Relaxed structures: Si2CN4

Biaxial strain was applied to Si2CN4 in the (001) plane. Positive strain is tensile. Indices refer to the conventional cell of the ordered crystal (Aea2). The atoms and the rest of the lattice relaxed, so that the only stress is the imposed one.

Si2CN4 (Aea2), +1.2% biaxial strain in the (001) plane, relaxed in PBE (VASP):
{"group": "Aea2", "cell": {"a": 5.594, "b": 14.174, "c": 4.865}, "sites": [["C", "4a", 0, 0, 0.9807], ["N", "8b", 0.0363, 0.0846, 0.9853], ["N", "8b", 0.1282, 0.23, 0.592], ["Si", "8b", 0.0969, 0.202, 0.9383]]}

Si2CN4 (Aea2), +2.4% biaxial strain in the (001) plane, relaxed in PBE (VASP):
{"group": "Aea2", "cell": {"a": 5.661, "b": 14.342, "c": 4.832}, "sites": [["C", "4a", 0, 0, 0.9805], ["N", "8b", 0.0368, 0.0839, 0.9843], ["N", "8b", 0.1292, 0.2303, 0.5916], ["Si", "8b", 0.0959, 0.2013, 0.9398]]}

Si2CN4 (Aea2), +3.6% biaxial strain in the (001) plane, relaxed in PBE (VASP):
{"group": "Aea2", "cell": {"a": 5.727, "b": 14.51, "c": 4.799}, "sites": [["C", "4a", 0, 0, 0.9805], ["N", "8b", 0.0368, 0.0833, 0.9836], ["N", "8b", 0.1299, 0.2304, 0.591], ["Si", "8b", 0.0949, 0.2007, 0.9412]]}

Si2CN4 (Aea2), +3.6% biaxial strain in the (001) plane, other dimensions held, relaxed in PBE (VASP):
{"group": "Aea2", "cell": {"a": 5.727, "b": 14.51, "c": 4.896}, "sites": [["C", "4a", 0, 0, 0.9768], ["N", "8b", 0.0383, 0.0833, 0.9796], ["N", "8b", 0.1306, 0.2312, 0.5959], ["Si", "8b", 0.0957, 0.2012, 0.942]]}
